Computed properties of Ba2MgV2O8 (R-3m)

This crystal was derived from Ba2SrV2O8 (R-3m) by replacing Sr by Mg.

Method
HSE06: hybrid DFT (our DFT code), gave the structure
r2SCAN: meta-GGA DFT (our DFT code), relaxed for itself
PET-OMat-S+D3(BJ): machine-learned potential, relaxed for itself
r2SCAN+D3(BJ): meta-GGA DFT (our DFT code), relaxed for itself

Computing times, on virtual CPUs of a shared AMD EPYC server
Method | k-points | One run
HSE06 (our DFT code) | 5×5×5 | 44 s on 4 CPUs
HSE06 (VASP) | 3×3×3 | not given
r2SCAN (our DFT code) | 5×5×5 | 37 s on 1 CPU
r2SCAN+D3(BJ) (our DFT code) | 5×5×5 | 19 s on 1 CPU
DD-r2SCANH (VASP) | 3×3×3 | not given
PET-OMat-S+D3(BJ) | n/a | under 1 s on 1 CPU
One run is the wall time to compute the 13-atom cell from scratch, at fixed geometry with those k-points, plus any analysis of its bands, orbitals and charges, which differs between methods. One run of DD-r2SCANH (VASP) leaves out the run for its permittivity. Semilocal runs correct the energies, forces and stresses of HSE06 (VASP) for a coarse k-mesh, and a single run's time leaves them out.

A machine-learned potential finds that this structure, once disturbed, distorts and gains at least 115 meV per atom.

Structure
Trigonal, R-3m (No. 166, hexagonal axes), with a = 5.712 Å, c = 20.123 Å
O 6c (0, 0, 0.3148), 18h (0.1668, 0.3336, 0.0874)
V 6c (0, 0, 0.3955)
Mg 3a (0, 0, 0)
Ba 6c (0, 0, 0.1965)

Mg has 6 O at 2.41 Å; V has 4 O at 1.62 to 1.72 Å.

Stability
At 0 K, PBEsol in our DFT code finds it unstable, with imaginary vibration at the zone centre (down to 113i cm⁻¹).

Properties
Band gap (eV): HSE06 gives 5.28, r2SCAN gives 4.03, r2SCAN+D3(BJ) gives 4.04
Formation energy (eV/atom): HSE06 gives −2.696, r2SCAN gives −2.851, r2SCAN+D3(BJ) gives −2.870
Volume per atom (Å³): HSE06 gives 14.58, r2SCAN gives 14.59, PET-OMat-S+D3(BJ) gives 14.93, r2SCAN+D3(BJ) gives 14.41
Harmonic-mean electron mass (m_e): r2SCAN gives 1.960, r2SCAN+D3(BJ) gives 1.946
Highest TO phonon at Γ (cm⁻¹): PET-OMat-S+D3(BJ) gives 986

In HSE06 the gap is indirect; the valence edge is mainly O p. AK13 in the program VASP disagrees on the harmonic-mean electron mass, giving 2.825 m_e.